Relaxed structures: Mg20NiRh15Bi4

A second Ni atom was put on Rh sites at different distances from the first, in Ni-doped Mg5Rh4Bi. All runs used one cell of 40 atoms, in which the atoms and the lattice relaxed.

Mg20NiRh15Bi4 (I4mm), relaxed in r2SCAN:
{"group": "I4mm", "cell": {"a": 6.374, "c": 33.159}, "sites": [["Bi", "2a", 0, 0, 0.5029], ["Bi", "2a", 0, 0, 0.9971], ["Bi", "4b", 0, 0.5, 0.4998], ["Mg", "8c", 0.2468, 0.2468, 0.4272], ["Mg", "8c", 0.2478, 0.2478, 0.0726], ["Mg", "8c", 0.2483, 0.2483, 0.8396], ["Mg", "8c", 0.2496, 0.2496, 0.7501], ["Mg", "8c", 0.2499, 0.2499, 0.1606], ["Ni", "2a", 0, 0, 0.2947], ["Rh", "2a", 0, 0, 0.1149], ["Rh", "2a", 0, 0, 0.2067], ["Rh", "2a", 0, 0, 0.3834], ["Rh", "2a", 0, 0, 0.6136], ["Rh", "2a", 0, 0, 0.705], ["Rh", "2a", 0, 0, 0.7948], ["Rh", "2a", 0, 0, 0.8868], ["Rh", "4b", 0, 0.5, 0.1142], ["Rh", "4b", 0, 0.5, 0.2054], ["Rh", "4b", 0, 0.5, 0.2949], ["Rh", "4b", 0, 0.5, 0.3856]]}

Mg20NiRh15Bi4 (I4mm), relaxed in PBEsol:
{"group": "I4mm", "cell": {"a": 6.351, "c": 33.068}, "sites": [["Bi", "2a", 0, 0, 0.5028], ["Bi", "2a", 0, 0, 0.9976], ["Bi", "4b", 0, 0.5, 0.4996], ["Mg", "8c", 0.2469, 0.2469, 0.4274], ["Mg", "8c", 0.2478, 0.2478, 0.0724], ["Mg", "8c", 0.2484, 0.2484, 0.8395], ["Mg", "8c", 0.2498, 0.2498, 0.6606], ["Mg", "8c", 0.2499, 0.2499, 0.2501], ["Ni", "2a", 0, 0, 0.2948], ["Rh", "2a", 0, 0, 0.115], ["Rh", "2a", 0, 0, 0.2064], ["Rh", "2a", 0, 0, 0.3834], ["Rh", "2a", 0, 0, 0.6136], ["Rh", "2a", 0, 0, 0.7052], ["Rh", "2a", 0, 0, 0.7947], ["Rh", "2a", 0, 0, 0.8867], ["Rh", "4b", 0, 0.5, 0.1143], ["Rh", "4b", 0, 0.5, 0.2055], ["Rh", "4b", 0, 0.5, 0.2949], ["Rh", "4b", 0, 0.5, 0.3856]]}

Mg10NiRh7Bi2 (I4/mmm), close pair, relaxed in r2SCAN:
{"group": "I4/mmm", "cell": {"a": 6.367, "c": 33.173}, "sites": [["Bi", "4d", 0, 0.5, 0.25], ["Bi", "4e", 0, 0, 0.2445], ["Mg", "8h", 0.2496, 0.2496, 0.5], ["Mg", "16m", 0.2449, 0.2449, 0.323], ["Mg", "16m", 0.2479, 0.2479, 0.0894], ["Ni", "4e", 0, 0, 0.4559], ["Rh", "4e", 0, 0, 0.0446], ["Rh", "4e", 0, 0, 0.1374], ["Rh", "4e", 0, 0, 0.3671], ["Rh", "8g", 0, 0.5, 0.0447], ["Rh", "8g", 0, 0.5, 0.1355]]}

Mg10NiRh7Bi2 (started in I4/mmm), close pair, relaxed in PBEsol:
{"group": "I4mm", "cell": {"a": 6.343, "c": 33.089}, "sites": [["Bi", "2a", 0, 0, 0.505], ["Bi", "2a", 0, 0, 0.9949], ["Bi", "4b", 0, 0.5, 0], ["Mg", "8c", 0.2447, 0.2447, 0.4273], ["Mg", "8c", 0.2448, 0.2448, 0.0727], ["Mg", "8c", 0.2475, 0.2475, 0.8394], ["Mg", "8c", 0.2475, 0.2475, 0.6606], ["Mg", "8c", 0.2484, 0.2484, 0.25], ["Ni", "2a", 0, 0, 0.2053], ["Ni", "2a", 0, 0, 0.2947], ["Rh", "2a", 0, 0, 0.1172], ["Rh", "2a", 0, 0, 0.3827], ["Rh", "2a", 0, 0, 0.6126], ["Rh", "2a", 0, 0, 0.7057], ["Rh", "2a", 0, 0, 0.7943], ["Rh", "2a", 0, 0, 0.8875], ["Rh", "4b", 0, 0.5, 0.1146], ["Rh", "4b", 0, 0.5, 0.2053], ["Rh", "4b", 0, 0.5, 0.2947], ["Rh", "4b", 0, 0.5, 0.3854]]}

Mg10NiRh7Bi2 (Imm2), middle pair, relaxed in r2SCAN:
{"group": "Imm2", "cell": {"a": 6.368, "b": 6.376, "c": 33.105}, "sites": [["Bi", "2a", 0, 0, 0.003], ["Bi", "2a", 0, 0, 0.4976], ["Bi", "2b", 0, 0.5, 0.5025], ["Bi", "2b", 0, 0.5, 0.997], ["Mg", "8e", 0.2482, 0.2511, 0.6607], ["Mg", "8e", 0.2482, 0.2489, 0.3393], ["Mg", "8e", 0.249, 0.255, 0.0729], ["Mg", "8e", 0.249, 0.245, 0.9271], ["Mg", "8e", 0.25, 0.2483, 0.25], ["Ni", "2a", 0, 0, 0.7942], ["Ni", "2b", 0, 0.5, 0.2058], ["Rh", "2a", 0, 0, 0.1139], ["Rh", "2a", 0, 0, 0.2049], ["Rh", "2a", 0, 0, 0.2946], ["Rh", "2a", 0, 0, 0.3866], ["Rh", "2a", 0, 0, 0.6151], ["Rh", "2a", 0, 0, 0.7069], ["Rh", "2a", 0, 0, 0.8833], ["Rh", "2b", 0, 0.5, 0.1167], ["Rh", "2b", 0, 0.5, 0.2931], ["Rh", "2b", 0, 0.5, 0.3849], ["Rh", "2b", 0, 0.5, 0.6134], ["Rh", "2b", 0, 0.5, 0.7054], ["Rh", "2b", 0, 0.5, 0.7951], ["Rh", "2b", 0, 0.5, 0.8861]]}

Mg10NiRh7Bi2 (Imm2), middle pair, relaxed in PBEsol:
{"group": "Imm2", "cell": {"a": 6.345, "b": 6.351, "c": 33.03}, "sites": [["Bi", "2a", 0, 0, 0.0027], ["Bi", "2a", 0, 0, 0.4978], ["Bi", "2b", 0, 0.5, 0.5022], ["Bi", "2b", 0, 0.5, 0.9973], ["Mg", "8e", 0.2485, 0.2511, 0.6607], ["Mg", "8e", 0.2485, 0.249, 0.3393], ["Mg", "8e", 0.249, 0.2548, 0.0727], ["Mg", "8e", 0.2491, 0.2452, 0.9273], ["Mg", "8e", 0.25, 0.249, 0.25], ["Ni", "2a", 0, 0, 0.7942], ["Ni", "2b", 0, 0.5, 0.2058], ["Rh", "2a", 0, 0, 0.114], ["Rh", "2a", 0, 0, 0.2049], ["Rh", "2a", 0, 0, 0.2945], ["Rh", "2a", 0, 0, 0.3865], ["Rh", "2a", 0, 0, 0.6152], ["Rh", "2a", 0, 0, 0.7067], ["Rh", "2a", 0, 0, 0.8833], ["Rh", "2b", 0, 0.5, 0.1167], ["Rh", "2b", 0, 0.5, 0.2933], ["Rh", "2b", 0, 0.5, 0.3848], ["Rh", "2b", 0, 0.5, 0.6135], ["Rh", "2b", 0, 0.5, 0.7055], ["Rh", "2b", 0, 0.5, 0.7951], ["Rh", "2b", 0, 0.5, 0.8859]]}

Mg10NiRh7Bi2 (I4/mmm), far pair, relaxed in r2SCAN:
{"group": "I4/mmm", "cell": {"a": 6.373, "c": 33.087}, "sites": [["Bi", "2a", 0, 0, 0], ["Bi", "2b", 0, 0, 0.5], ["Bi", "4c", 0, 0.5, 0], ["Mg", "8f", 0.25, 0.25, 0.25], ["Mg", "16m", 0.2483, 0.2483, 0.1607], ["Mg", "16m", 0.2489, 0.2489, 0.4271], ["Ni", "4e", 0, 0, 0.2948], ["Rh", "4e", 0, 0, 0.114], ["Rh", "4e", 0, 0, 0.2067], ["Rh", "4e", 0, 0, 0.3838], ["Rh", "8g", 0, 0.5, 0.1145], ["Rh", "8g", 0, 0.5, 0.2054]]}

Mg10NiRh7Bi2 (I4/mmm), far pair, relaxed in PBEsol:
{"group": "I4/mmm", "cell": {"a": 6.349, "c": 33.013}, "sites": [["Bi", "2a", 0, 0, 0], ["Bi", "2b", 0, 0, 0.5], ["Bi", "4c", 0, 0.5, 0], ["Mg", "8f", 0.25, 0.25, 0.25], ["Mg", "16m", 0.2487, 0.2487, 0.1608], ["Mg", "16m", 0.249, 0.249, 0.4273], ["Ni", "4e", 0, 0, 0.2948], ["Rh", "4e", 0, 0, 0.1141], ["Rh", "4e", 0, 0, 0.2066], ["Rh", "4e", 0, 0, 0.3839], ["Rh", "8g", 0, 0.5, 0.1146], ["Rh", "8g", 0, 0.5, 0.2054]]}
